Trigonal BiGa3Al2N6 from first principles

BiGa3Al2N6 was built from InGa3Al2N6 (P3m1; itself made from GaN by substitution) by replacing In by Bi.

How was it computed?
Structure relaxed by PBE in the program VASP. Relaxed separately: the machine-learned potential PET-MAD-S 1.6.

Computing times, on virtual CPUs of a shared server
Method | k-points | One run
PBE (VASP) | 11×11×2 | 4 min on 2 CPUs
SCAN (VASP) | 11×11×2 | 7.8 min on 6 CPUs
PET-MAD-S 1.6 | n/a | under 1 s on 1 CPU
One run is the wall time to compute the 12-atom cell from scratch, at fixed geometry with those k-points, plus any analysis of its bands, orbitals and charges, which differs between methods.

A machine-learned potential finds that this structure, once disturbed, distorts and gains at least 32 meV per atom. The density of states is a broadened average over interpolated bands, and can be 20% or more from the value at the Fermi level itself. The orbitals' densities at the program's own Fermi level add up to more than the PBE density of states. Two such values in three are over 10% too low, and some by half.

Where are the atoms?
data_BiGa3Al2N6
_symmetry_space_group_name_H-M 'P3m1'
_symmetry_Int_Tables_number 156
_cell_length_a 3.248
_cell_length_b 3.248
_cell_length_c 16.602
_cell_angle_alpha 90
_cell_angle_beta 90
_cell_angle_gamma 120
loop_
_atom_site_label
_atom_site_fract_x
_atom_site_fract_y
_atom_site_fract_z
N1 0.6667 0.3333 0.2556
N2 0.3333 0.6667 0.1096
N3 0.6667 0.3333 0.649
N4 0.3333 0.6667 0.4933
N5 0.6667 0.3333 0.9523
N6 0.3333 0.6667 0.7951
Al1 0.6667 0.3333 0.1396
Al2 0.3333 0.6667 0.6781
Ga1 0.6667 0.3333 0.5267
Ga2 0.6667 0.3333 0.8307
Ga3 0.3333 0.6667 0.9877
Bi1 0.3333 0.6667 0.3323

What does the calculation predict?
Formation energy (eV/atom): PBE gives −0.458, PET-MAD-S 1.6 gives −0.654
Volume per atom (Å³): PBE gives 12.64, PET-MAD-S 1.6 gives 12.30
Bulk modulus (GPa): PET-MAD-S 1.6 gives 166
Density of states within 0.4 eV of E_F (states/eV per atom): PBE gives 0.23

It has no band gap in PBE, and the states at the Fermi level are mainly N p.

What is known of its stability?
At 0 K, PET-MAD-S 1.6 finds no imaginary vibration in a supercell of 48 atoms.